Computed properties of Pd2InSn (Pmmm)

This crystal was modelled from Pd2CuSn (Pmma) by relaxing it anew from a structure of space group Pmmm, then replacing Cu by In.

Method
r2SCAN: meta-GGA DFT (VASP), gave the structure
PBEsol: plane-wave DFT (VASP), relaxed for itself
PET-MAD-S 1.6: machine-learned potential, relaxed for itself

Computing times, on virtual CPUs of a shared Intel Xeon server
Method | k-points | One run
r2SCAN (VASP) | 9×4×4 | 7 min on 16 CPUs
PBEsol (VASP) | 9×4×4 | 3.6 min on 8 CPUs
r2SCAN-L (VASP) | 9×4×4 | 4.1 min on 16 CPUs
TPSS (VASP) | 9×4×4 | 10 min on 16 CPUs
PET-MAD-S 1.6 | n/a | under 1 s on 1 CPU
One run is the wall time to compute the 16-atom cell from scratch, at fixed geometry with those k-points, plus any analysis of its bands, orbitals and charges, which differs between methods.

A machine-learned potential finds that this structure, once disturbed, distorts and gains at least 85 meV per atom. Optical values are for the mean permittivity over polarisations, from direct transitions, broadened by 0.1 eV or more, and lack excitons, local fields and phonons. They have a k-mesh of their own (12×6×6), which can leave them a few per cent off. Free electrons have Gaussian fillings of 0.2 eV here, and an assumed damping of 0.1 eV. In tests on known metals, the reflectance of orange or red light was typically 5 points off, but up to 30 in coloured ones such as copper and gold. In tests on known crystals, the index and extinction at 193 nm were typically 0.1 off, and at times 0.6. The density of states is a broadened average over interpolated bands, and can be 20% or more from the value at the Fermi level itself.

Properties
Property | r2SCAN | PBEsol | PET-MAD-S 1.6
Formation energy (eV/atom) | −0.310 | −0.342 | −0.327
Volume per atom (Å³) | 18.46 | 18.04 | 18.50
Reflectance at 589 nm (%) | 64.3 | 64.1 | n/a
Refractive index at 589 nm | 2.09 | 2.24 | n/a
Extinction coefficient at 193 nm | 2.11 | 2.06 | n/a
Density of states within 0.4 eV of E_F (states/eV per atom) | 0.38 | 0.42 | n/a

It has no band gap in r2SCAN.

Stability
At 0 K, PET-MAD-S 1.6 finds it unstable against strain.

Structure
data_Pd2InSn
_symmetry_space_group_name_H-M 'Pmmm'
_symmetry_Int_Tables_number 47
_cell_length_a 4.004
_cell_length_b 8.528
_cell_length_c 8.649
_cell_angle_alpha 90
_cell_angle_beta 90
_cell_angle_gamma 90
loop_
_atom_site_label
_atom_site_fract_x
_atom_site_fract_y
_atom_site_fract_z
In1 0 0 0.5
In2 0 0.5 0
In3 0.5 0.2858 0.5
Pd1 0 0 0
Pd2 0 0.5 0.5
Pd3 0.5 0.2487 0
Pd4 0.5 0 0.2705
Pd5 0.5 0.5 0.2409
Sn1 0 0.2363 0.2244